Trigonal TiTa2Co3 from first principles

The starting structure is that of NiTi (P-3), with Ni replaced by Co, and the Ti on one of its sites replaced by Ta.

VASP relaxed the atoms and the lattice in PBE, with PBE PAW potentials (Ti_pv, Co, Ta_pv), a 520 eV cutoff, Gaussian smearing of 0.1 eV and 4×4×5 k-points along the computed cell's own vectors. The spins are collinear and spin–orbit coupling is left out, so no moment has an orbital part. An atom's moment is the part within a sphere round it, so the atoms' moments needn't add up to the cell's. In a test, such moments on V to Ni lay typically 0.2 to 0.4 μB from measured ordered moments.

Computing times, on virtual CPUs of a shared Intel Xeon server
Method | k-points | Work | Runs | Total CPU time
PBE (VASP) | 4×4×5 | 1 cell of 18 atoms, relaxed | 2 | 72 min
A total includes any relaxation, mostly from another method's geometry, and further runs for band edges, spin states, other properties or references, whose cells and meshes can differ.

A machine-learned potential finds that the relaxed structure, once disturbed, distorts and gains about 10 meV per atom or more. The PBE formation energy is against the pure elements, each relaxed by the same method, and has no fitted corrections. In a test on known compounds, such values lay typically 0.05 eV per atom from measured enthalpies, and over 0.18 in one case of ten. It doesn't show whether the crystal is stable against other compounds.

The crystal is trigonal (P-3). Its 18-atom cell in POSCAR format:
TiTa2Co3
1.0
7.1868 0 0
-3.5934 6.2239 0
0 0 5.5907
Ti Co Ta
3 9 6
Direct
0 0 0
0.3333 0.6667 0.0132
0.6667 0.3333 0.9868
0 0 0.5
0.3333 0.6667 0.5961
0.6667 0.3333 0.4039
0.3118 0.9745 0.8605
0.0255 0.3373 0.8605
0.6627 0.6882 0.8605
0.6882 0.0255 0.1395
0.9745 0.6627 0.1395
0.3373 0.3118 0.1395
0.3239 0.9692 0.3391
0.0308 0.3546 0.3391
0.6454 0.6761 0.3391
0.6761 0.0308 0.6609
0.9692 0.6454 0.6609
0.3546 0.3239 0.6609

Spin moments in μB, in the same order of atoms:
PBE: 0.05 0.00 0.00 0.84 0.05 0.05 −0.12 −0.12 −0.12 −0.12 −0.12 −0.12 0.00 0.00 0.00 0.00 0.00 0.00

Property | Method and value
Net spin moment of the 18-atom cell | PBE gives 0.28 μB
Formation energy | PBE gives −0.228 eV/atom
Volume | PBE gives 13.89 Å³ per atom

In PBE the state given has parallel spins, and no gap or one of under 0.1 eV. Its spins started with sizes of 2.5 μB on Co. The crystal was relaxed from a start with parallel spins. No other order was tried, so the true one is left open. The relaxation kept the symmetry of the atoms and their starting spins. Any distortions of under 0.02 Å were then averaged out.